Relaxed structures: RhAl3

The crystal structure of RhAl3 was changed from P63/mmc to Pm-3n, Pmmn or Cmcm. The composition was held, and the atoms and the lattice relaxed within each structure's symmetry.

RhAl3 (P63/mmc), relaxed in TPSS (VASP):
{"group": "P6_3/mmc", "cell": {"a": 4.269, "c": 7.748}, "sites": [["Al", "2b", 0, 0, 0.25], ["Al", "4f", "1/3", "2/3", 0.5786], ["Rh", "2c", "1/3", "2/3", 0.25]]}

RhAl3 (Pm-3n), relaxed in TPSS (VASP):
{"group": "Pm-3n", "cell": {"a": 4.888}, "sites": [["Al", "6c", 0, 0.5, 0.25], ["Rh", "2a", 0, 0, 0]]}

RhAl3 (Pmmn), relaxed in PBEsol (our DFT code):
{"group": "Pmmn", "origin": 2, "cell": {"a": 4.543, "b": 5.308, "c": 4.735}, "sites": [["Al", "2b", 0.25, 0.75, 0.1394], ["Al", "4e", 0.25, 0.0013, 0.6639], ["Rh", "2a", 0.25, 0.25, 0.1848]]}

RhAl3 (Pmmn), relaxed in TPSS (VASP):
{"group": "Pmmn", "origin": 2, "cell": {"a": 4.562, "b": 5.332, "c": 4.74}, "sites": [["Al", "2b", 0.25, 0.75, 0.1422], ["Al", "4e", 0.25, 0.0011, 0.6641], ["Rh", "2a", 0.25, 0.25, 0.1811]]}

RhAl3 (Cmcm), relaxed in r2SCAN (our DFT code):
{"group": "Cmcm", "cell": {"a": 2.987, "b": 9.497, "c": 8.345}, "sites": [["Al", "4c", 0, 0.0378, 0.25], ["Al", "8f", 0, 0.365, 0.0341], ["Rh", "4c", 0, 0.2413, 0.75]]}

RhAl3 (Cmcm), relaxed in PBEsol (our DFT code):
{"group": "Cmcm", "cell": {"a": 3.008, "b": 9.462, "c": 8.34}, "sites": [["Al", "4c", 0, 0.0392, 0.25], ["Al", "8f", 0, 0.3648, 0.0348], ["Rh", "4c", 0, 0.2405, 0.75]]}

RhAl3 (Cmcm), relaxed in TPSS (VASP):
{"group": "Cmcm", "cell": {"a": 2.991, "b": 9.526, "c": 8.386}, "sites": [["Al", "4c", 0, 0.0376, 0.25], ["Al", "8f", 0, 0.3654, 0.0335], ["Rh", "4c", 0, 0.241, 0.75]]}
